Relaxed structures: Ba3SiO

In Ba3SiO, every Ba atom was replaced by Ca, Cd or Pb. Each began in the structure of Ba3SiO, and the atoms and the lattice relaxed within its symmetry.

Ba3SiO (Pm-3m), unstable to distortion according to a learned potential, relaxed in PBE (Quantum ESPRESSO):
{"group": "Pm-3m", "cell": {"a": 5.399}, "sites": [["Ba", "3c", 0, 0.5, 0.5], ["O", "1b", 0.5, 0.5, 0.5], ["Si", "1a", 0, 0, 0]]}

Ca3SiO (Pm-3m), relaxed in PBE (Quantum ESPRESSO):
{"group": "Pm-3m", "cell": {"a": 4.717}, "sites": [["Ca", "3c", 0, 0.5, 0.5], ["O", "1b", 0.5, 0.5, 0.5], ["Si", "1a", 0, 0, 0]]}

Pb3SiO (Pm-3m), held on the lattice of Ba3SiO, relaxed in PBE (Quantum ESPRESSO):
{"group": "Pm-3m", "cell": {"a": 5.398}, "sites": [["O", "1b", 0.5, 0.5, 0.5], ["Pb", "3c", 0, 0.5, 0.5], ["Si", "1a", 0, 0, 0]]}
